Relaxed structures: AlH3

In AlH3, a fraction x of the Al atoms was replaced by Ga. Every composition used one cell of 16 atoms with 4 of these sites, and the atoms and the lattice relaxed.

GaH3 (Fd-3m), relaxed in PBE (VASP) (doubtful):
{"group": "Fd-3m", "origin": 2, "cell": {"a": 9.315}, "sites": [["Ga", "16c", 0, 0, 0], ["H", "48f", 0.0647, 0.375, 0.375]]}
